Mo3W5 (I-4m2)

Mo3W5 was modelled from Nb3W5 (I-4m2; itself made from W by substitution) by replacing Nb by Mo.

How was it computed?
The geometry is from r2SCAN (500 eV cutoff) under symmetry constraints. Values from PBEsol follow a separate relaxation.

Computing times, on virtual CPUs of a shared AMD EPYC server
Method | k-points | One run
r2SCAN | 8×8×8 | 77 s on 1 CPU
PBEsol | 8×8×8 | 43 s on 1 CPU
r2SCAN+SOC | 8×8×8 | 94 s on 2 CPUs
HSE06 | 7×7×7 | 55 s on 8 CPUs
One run is the wall time to compute the 8-atom cell from scratch, at fixed geometry with those k-points, plus any analysis of its bands, orbitals and charges, which differs between methods.

The resistivity is only the part that phonons cause in a perfect, ordered crystal, by the Boltzmann equation with harmonic phonons and no thermal expansion. In tests, half of 74 compounds measured 1.1 to 2 times r2SCAN's value, or 1.2 to 2.1 times PBEsol's, in part from their defects. A quarter measured more, carbides often several times as much, and a few about a third less than was computed. Spin-orbit coupling is left out, and can matter with W: in tests with Ta, W, Re, Ir and Pt, leaving it out put the resistivity 4 to 36% low. The mean over directions is the inverse of the mean conductivity, and is near a polycrystal's value.

Where are the atoms?
The crystal is tetragonal (I-4m2). Its primitive cell in POSCAR format:
Mo3W5
1.0
0 -4.4752 0
-4.4752 0 0
2.2376 -2.2376 -6.3167
Mo W
3 5
Direct
0.8749 0.1251 0.2503
0.25 0.25 0.5
0.1251 0.8749 0.7497
0.6251 0.3749 0.7497
0.9999 0.5001 0.0002
0.3749 0.6251 0.2503
0.75 0.75 0.5
0.5001 0.9999 0.9998

What does the calculation predict?
Property | r2SCAN | PBEsol
Formation energy (eV/atom) | 0.000 | −0.003
Volume per atom (Å³) | 15.81 | 15.56
Resistivity from phonons at 300 K (mean over directions), in μΩ cm | 5.94 | 5.76
Bulk modulus (GPa) | n/a | 308

It has no band gap in r2SCAN, and the states at the Fermi level are mainly W d and Mo d. It has none in HSE06 either.

What is known of its stability?
At 0 K, r2SCAN finds no imaginary vibration in a supercell of 216 atoms.